Relaxed structures: HfZr4NbN6

Biaxial strain was applied to HfZr4NbN6 in the (001) plane. Positive strain is tensile. Indices refer to the conventional cell of the ordered crystal (Cm). The atoms and the rest of the lattice relaxed, so that the only stress is the imposed one.

HfZr4NbN6 (Cm), relaxed in PBEsol (Quantum ESPRESSO):
{"group": "Cm", "cell": {"a": 16.554, "b": 3.193, "c": 5.532, "beta": 109.46}, "sites": [["Hf", "2a", 0.2518, 0.5, 0.7534], ["N", "2a", 0.1682, 0.5, 0.3391], ["N", "2a", 0.1682, 0, 0.8304], ["N", "2a", 0.3323, 0, 0.6716], ["N", "2a", 0.3342, 0.5, 0.161], ["N", "2a", 0.4977, 0.5, 0.9971], ["N", "2a", 0.4995, 0, 0.5009], ["Nb", "2a", 0.4177, 0, 0.0866], ["Zr", "2a", 0.0806, 0, 0.4112], ["Zr", "2a", 0.0827, 0.5, 0.9182], ["Zr", "2a", 0.2509, 0, 0.2494], ["Zr", "2a", 0.4162, 0.5, 0.5811]]}

HfZr4NbN6 (Cm), relaxed in BLYP (SIESTA):
{"group": "Cm", "cell": {"a": 16.939, "b": 3.267, "c": 5.668, "beta": 109.45}, "sites": [["Hf", "2a", 0.2525, 0.5, 0.7545], ["N", "2a", 0.0001, 0.5, 0.5042], ["N", "2a", 0.1682, 0.5, 0.3402], ["N", "2a", 0.1686, 0, 0.8298], ["N", "2a", 0.3315, 0, 0.6695], ["N", "2a", 0.3331, 0.5, 0.161], ["N", "2a", 0.4984, 0.5, 0.9953], ["Nb", "2a", 0.4182, 0, 0.0877], ["Zr", "2a", 0.0799, 0, 0.4099], ["Zr", "2a", 0.0829, 0.5, 0.919], ["Zr", "2a", 0.2505, 0, 0.2487], ["Zr", "2a", 0.4162, 0.5, 0.5802]]}

HfZr4NbN6 (Cm), -3% biaxial strain in the (001) plane, relaxed in r2SCAN (VASP):
{"group": "Cm", "cell": {"a": 16.162, "b": 3.117, "c": 5.701, "beta": 109.5}, "sites": [["Hf", "2a", 0.2523, 0.5, 0.7551], ["N", "2a", 0.0019, 0.5, 0.513], ["N", "2a", 0.1678, 0, 0.8252], ["N", "2a", 0.1693, 0.5, 0.3474], ["N", "2a", 0.3325, 0, 0.6743], ["N", "2a", 0.3329, 0.5, 0.1543], ["N", "2a", 0.4956, 0.5, 0.9866], ["Nb", "2a", 0.4204, 0, 0.0966], ["Zr", "2a", 0.0787, 0, 0.4037], ["Zr", "2a", 0.0842, 0.5, 0.926], ["Zr", "2a", 0.2503, 0, 0.2474], ["Zr", "2a", 0.4141, 0.5, 0.5703]]}

HfZr4NbN6 (Cm), -3% biaxial strain in the (001) plane, relaxed in PBEsol (Quantum ESPRESSO):
{"group": "Cm", "cell": {"a": 16.057, "b": 3.098, "c": 5.648, "beta": 109.76}, "sites": [["Hf", "2a", 0.2521, 0.5, 0.7556], ["N", "2a", 0.0006, 0.5, 0.5056], ["N", "2a", 0.1671, 0, 0.8266], ["N", "2a", 0.1689, 0.5, 0.3438], ["N", "2a", 0.3329, 0, 0.6733], ["N", "2a", 0.3341, 0.5, 0.1595], ["N", "2a", 0.4963, 0.5, 0.9919], ["Nb", "2a", 0.4188, 0, 0.0908], ["Zr", "2a", 0.0798, 0, 0.4065], ["Zr", "2a", 0.0836, 0.5, 0.9228], ["Zr", "2a", 0.2505, 0, 0.2476], ["Zr", "2a", 0.4152, 0.5, 0.5761]]}

HfZr4NbN6 (Cm), -1.5% biaxial strain in the (001) plane, relaxed in r2SCAN (VASP):
{"group": "Cm", "cell": {"a": 16.412, "b": 3.166, "c": 5.639, "beta": 109.41}, "sites": [["Hf", "2a", 0.2523, 0.5, 0.7547], ["N", "2a", 0.0013, 0.5, 0.5099], ["N", "2a", 0.1682, 0, 0.8267], ["N", "2a", 0.169, 0.5, 0.3449], ["N", "2a", 0.332, 0, 0.6725], ["N", "2a", 0.3329, 0.5, 0.1565], ["N", "2a", 0.4965, 0.5, 0.9899], ["Nb", "2a", 0.4195, 0, 0.0937], ["Zr", "2a", 0.0792, 0, 0.4062], ["Zr", "2a", 0.0836, 0.5, 0.9231], ["Zr", "2a", 0.2504, 0, 0.2479], ["Zr", "2a", 0.415, 0.5, 0.574]]}

HfZr4NbN6 (Cm), -1.5% biaxial strain in the (001) plane, relaxed in PBEsol (Quantum ESPRESSO):
{"group": "Cm", "cell": {"a": 16.305, "b": 3.145, "c": 5.588, "beta": 109.58}, "sites": [["Hf", "2a", 0.252, 0.5, 0.7546], ["N", "2a", 0.1677, 0, 0.8284], ["N", "2a", 0.1685, 0.5, 0.3415], ["N", "2a", 0.3325, 0, 0.6721], ["N", "2a", 0.3342, 0.5, 0.1608], ["N", "2a", 0.4971, 0.5, 0.9949], ["N", "2a", 0.5, 0, 0.5026], ["Nb", "2a", 0.4181, 0, 0.088], ["Zr", "2a", 0.0802, 0, 0.4089], ["Zr", "2a", 0.0832, 0.5, 0.9202], ["Zr", "2a", 0.2507, 0, 0.2484], ["Zr", "2a", 0.4159, 0.5, 0.5795]]}

HfZr4NbN6 (Cm), +1.5% biaxial strain in the (001) plane, relaxed in r2SCAN (VASP):
{"group": "Cm", "cell": {"a": 16.838, "b": 3.262, "c": 5.533, "beta": 108.78}, "sites": [["Hf", "2a", 0.2522, 0.5, 0.7512], ["N", "2a", 0.1684, 0.5, 0.9969], ["N", "2a", 0.1693, 0, 0.5079], ["N", "2a", 0.3311, 0, 0.9922], ["N", "2a", 0.3328, 0.5, 0.5059], ["N", "2a", 0.4985, 0.5, 0.0006], ["N", "2a", 0.4999, 0, 0.4965], ["Nb", "2a", 0.4178, 0, 0.7485], ["Zr", "2a", 0.0802, 0, 0.7487], ["Zr", "2a", 0.0826, 0.5, 0.2473], ["Zr", "2a", 0.2509, 0, 0.2524], ["Zr", "2a", 0.4163, 0.5, 0.252]]}

HfZr4NbN6 (Cm), +1.5% biaxial strain in the (001) plane, relaxed in PBEsol (Quantum ESPRESSO):
{"group": "Cm", "cell": {"a": 16.731, "b": 3.241, "c": 5.489, "beta": 108.76}, "sites": [["Hf", "2a", 0.2482, 0, 0.2492], ["N", "2a", 0.0009, 0.5, 0.5014], ["N", "2a", 0.0018, 0, 0.002], ["N", "2a", 0.1659, 0, 0.4933], ["N", "2a", 0.168, 0.5, 0.0068], ["N", "2a", 0.3314, 0.5, 0.4944], ["N", "2a", 0.332, 0, 0.002], ["Nb", "2a", 0.0825, 0.5, 0.25], ["Zr", "2a", 0.0835, 0, 0.7496], ["Zr", "2a", 0.249, 0.5, 0.7481], ["Zr", "2a", 0.4175, 0, 0.7522], ["Zr", "2a", 0.4192, 0.5, 0.251]]}

HfZr4NbN6 (Cm), +3% biaxial strain in the (001) plane, relaxed in r2SCAN (VASP):
{"group": "Cm", "cell": {"a": 16.985, "b": 3.31, "c": 5.494, "beta": 107.89}, "sites": [["Hf", "2a", 0.2521, 0.5, 0.752], ["N", "2a", 0.1683, 0.5, 0.9977], ["N", "2a", 0.1697, 0, 0.5078], ["N", "2a", 0.3308, 0, 0.9921], ["N", "2a", 0.3325, 0.5, 0.5051], ["N", "2a", 0.4991, 0.5, 0.0005], ["N", "2a", 0.4997, 0, 0.497], ["Nb", "2a", 0.4175, 0, 0.7491], ["Zr", "2a", 0.0804, 0, 0.7476], ["Zr", "2a", 0.0823, 0.5, 0.2474], ["Zr", "2a", 0.2509, 0, 0.2521], ["Zr", "2a", 0.4166, 0.5, 0.2517]]}

HfZr4NbN6 (Cm), +3% biaxial strain in the (001) plane, relaxed in PBEsol (Quantum ESPRESSO):
{"group": "Cm", "cell": {"a": 16.891, "b": 3.289, "c": 5.449, "beta": 107.93}, "sites": [["Hf", "2a", 0.2483, 0, 0.2486], ["N", "2a", 0.001, 0.5, 0.5012], ["N", "2a", 0.0016, 0, 0.0022], ["N", "2a", 0.1661, 0, 0.4935], ["N", "2a", 0.1681, 0.5, 0.0071], ["N", "2a", 0.3311, 0.5, 0.4944], ["N", "2a", 0.3321, 0, 0.0014], ["Nb", "2a", 0.0826, 0.5, 0.2499], ["Zr", "2a", 0.0834, 0, 0.7495], ["Zr", "2a", 0.249, 0.5, 0.7483], ["Zr", "2a", 0.4177, 0, 0.7521], ["Zr", "2a", 0.419, 0.5, 0.2518]]}

HfZr4NbN6 (Cm), +3% biaxial strain in the (001) plane, relaxed in BLYP (SIESTA):
{"group": "Cm", "cell": {"a": 17.238, "b": 3.365, "c": 5.585, "beta": 107.76}, "sites": [["Hf", "2a", 0.2523, 0.5, 0.7522], ["N", "2a", 0.1681, 0.5, 0.9982], ["N", "2a", 0.1693, 0, 0.5066], ["N", "2a", 0.331, 0, 0.9933], ["N", "2a", 0.3325, 0.5, 0.5038], ["N", "2a", 0.4995, 0.5, 0.0011], ["N", "2a", 0.4996, 0, 0.4971], ["Nb", "2a", 0.4176, 0, 0.75], ["Zr", "2a", 0.0803, 0, 0.7472], ["Zr", "2a", 0.0824, 0.5, 0.2475], ["Zr", "2a", 0.2507, 0, 0.2515], ["Zr", "2a", 0.4167, 0.5, 0.2514]]}

HfZr4NbN6 (Cm), +3% biaxial strain in the (001) plane, other dimensions held, relaxed in r2SCAN (VASP):
{"group": "Cm", "cell": {"a": 16.99, "b": 3.31, "c": 5.601, "beta": 108.31}, "sites": [["Hf", "2a", 0.2526, 0.5, 0.7518], ["N", "2a", 0.1684, 0.5, 0.997], ["N", "2a", 0.1696, 0, 0.5083], ["N", "2a", 0.3307, 0, 0.992], ["N", "2a", 0.3323, 0.5, 0.505], ["N", "2a", 0.4989, 0.5, 0.0016], ["N", "2a", 0.5, 0, 0.4961], ["Nb", "2a", 0.4179, 0, 0.7488], ["Zr", "2a", 0.0798, 0, 0.7478], ["Zr", "2a", 0.0824, 0.5, 0.247], ["Zr", "2a", 0.2508, 0, 0.2522], ["Zr", "2a", 0.4166, 0.5, 0.2524]]}

HfZr4NbN6 (Cm), +3% biaxial strain in the (001) plane, other dimensions held, relaxed in PBEsol (Quantum ESPRESSO):
{"group": "Cm", "cell": {"a": 16.867, "b": 3.289, "c": 5.551, "beta": 108.21}, "sites": [["Hf", "2a", 0.248, 0, 0.2486], ["N", "2a", 0.0009, 0.5, 0.5017], ["N", "2a", 0.0017, 0, 0.0016], ["N", "2a", 0.1662, 0, 0.4935], ["N", "2a", 0.1681, 0.5, 0.0072], ["N", "2a", 0.3311, 0.5, 0.4939], ["N", "2a", 0.3321, 0, 0.0019], ["Nb", "2a", 0.0824, 0.5, 0.2502], ["Zr", "2a", 0.0834, 0, 0.749], ["Zr", "2a", 0.2491, 0.5, 0.7483], ["Zr", "2a", 0.4176, 0, 0.7523], ["Zr", "2a", 0.4195, 0.5, 0.2517]]}
